Tetragonal Fe6Cu3PdNi2 from first principles

This crystal was built from Fe6Pt3PdNi2 (P4/mmm; itself made from NiFe by substitution) by replacing Pt by Cu.

How was it computed?
The geometry is from PBEsol (420 eV cutoff) under symmetry constraints. Single-point runs followed with the hybrid HSE06. Values from the machine-learned potential SevenNet-0 follow a separate relaxation.

Computing times, on virtual CPUs of a shared Intel Xeon server
Method | k-points | One run
PBEsol | 12×12×2 | 3.6 min on 2 CPUs
r2SCAN | 12×12×2 | 1.8 min on 4 CPUs
HSE06 | 11×11×2 | 2.7 min on 16 CPUs
HSE12s | 11×11×2 | 4.6 min on 16 CPUs
SevenNet-0 | n/a | 1 s on 1 CPU
PBEsol+DMFT (w2dynamics) | 14×14×2 | not given
One run is the wall time to compute the 12-atom cell from scratch, at fixed geometry with those k-points, plus any analysis of its bands, orbitals and charges, which differs between methods. DMFT's k-points and times are for primitive cells, which can have fewer atoms, and one run covers its bands and all the iterations of its loop.

HSE06 tends to make a metal's bands too wide and its moments too large, so a GGA is often nearer to measurement. Bulk Fe6Cu3PdNi2 was computed with parallel spins. At its relaxed geometry under PBEsol, the lower of two antiparallel starts ends within 15 meV per magnetic atom, so the true order is left open.

Where are the atoms?
data_Fe6Cu3PdNi2
_symmetry_space_group_name_H-M 'P4/mmm'
_symmetry_Int_Tables_number 123
_cell_length_a 2.526
_cell_length_b 2.526
_cell_length_c 21.57
_cell_angle_alpha 90
_cell_angle_beta 90
_cell_angle_gamma 90
loop_
_atom_site_label
_atom_site_fract_x
_atom_site_fract_y
_atom_site_fract_z
Fe1 0 0 0.2576
Fe2 0 0 0.0907
Fe3 0 0 0.4164
Ni1 0.5 0.5 0.3369
Pd1 0.5 0.5 0
Cu1 0.5 0.5 0.1739
Cu2 0.5 0.5 0.5

What does the calculation predict?
Formation energy (eV/atom): PBEsol gives 0.078, SevenNet-0 gives 0.083
Spin moment per atom (μB): PBEsol gives 1.43, HSE06 gives 1.65
Volume per atom (Å³): PBEsol gives 11.47, SevenNet-0 gives 11.95
Bulk modulus (GPa): PBEsol gives 192, SevenNet-0 gives 183

It has no band gap in PBEsol, and the states at the Fermi level are mainly Fe d. It has none in HSE06 or HSE12s either. The force field EAM has no result, as it relaxes the crystal to another structure. Dynamical mean-field theory (PBEsol+DMFT in w2dynamics; U = 6.6 eV and J = 0.82 eV on Fe d; U = 8.5 eV and J = 0.93 eV on Ni d; U = 5.1 eV and J = 0.7 eV on Pd d) describes the paramagnet at 600 K. Such results depend on U and J. The paramagnet is a bad metal, in which d electrons of Fe scatter too strongly to form quasiparticles, so it has no mass enhancement. It has unscreened d moments of up to 2.3 μB.

What is known of its stability?
At 0 K, PBEsol finds no imaginary vibration at the zone centre. In PBEsol it is unstable against its elements.